Crystal record: CaPtPdIn (F-43m)

The starting structure is a calculated one from the Alexandria database (agm001302727).

r2SCAN: meta-GGA DFT (our DFT code), gave the structure
HSE06: hybrid DFT (our DFT code), at the r2SCAN geometry
PBEsol: plane-wave DFT (our DFT code), relaxed for itself
MACE-MPA-0: machine-learned potential, relaxed for itself

Computing times, on virtual CPUs of a shared AMD EPYC server
Method | k-points | One run
r2SCAN (our DFT code) | 10×10×10 | 37 s on 1 CPU
r2SCAN (VASP) | 10×10×10 | not given
PBEsol (our DFT code) | 10×10×10 | 24 s on 1 CPU
r2SCAN-L (VASP) | 10×10×10 | not given
r2SCAN+SOC (our DFT code) | 10×10×10 | 53 s on 1 CPU
HSE06 (our DFT code) | 10×10×10 | 39 s on 8 CPUs
MACE-MPA-0 | n/a | under 1 s on 1 CPU
One run is the wall time to compute the 4-atom cell from scratch, at fixed geometry with those k-points, plus any analysis of its bands, orbitals and charges, which differs between methods.

The Fermi velocity is from interpolated bands, which at times puts it 10 to 20% too low. HSE06 tends to make a metal's bands too wide and its moments too large, so a GGA is often nearer to measurement. The density of states is a broadened average over interpolated bands, and can be 20% or more from the value at the Fermi level itself.

Property | r2SCAN | HSE06 | PBEsol | MACE-MPA-0
Formation energy (eV/atom) | −0.735 | n/a | −0.657 | −0.694
Volume per atom (Å³) | 18.93 | n/a | 18.46 | 19.35
Bulk modulus (GPa) | n/a | n/a | 108 | 90
Density of states at E_F (states/eV per atom) | 0.45 | 0.39 | 0.47 | n/a
Shear modulus (GPa) | n/a | n/a | 21 | 16
Highest phonon at Γ (cm⁻¹) | n/a | n/a | 233 | 208
Mean Fermi velocity (10⁵ m/s) | 7.7 | 8.9 | 7.3 | n/a

It has no band gap in r2SCAN. It has none in HSE06 either.

At 0 K, PBEsol finds no imaginary vibration at the zone centre.

data_CaPtPdIn
_symmetry_space_group_name_H-M 'F-43m'
_symmetry_Int_Tables_number 216
_cell_length_a 6.715
_cell_length_b 6.715
_cell_length_c 6.715
_cell_angle_alpha 90
_cell_angle_beta 90
_cell_angle_gamma 90
loop_
_atom_site_label
_atom_site_fract_x
_atom_site_fract_y
_atom_site_fract_z
Ca1 0 0 0
Pd1 0.25 0.25 0.25
In1 0 0 0.5
Pt1 0.25 0.25 0.75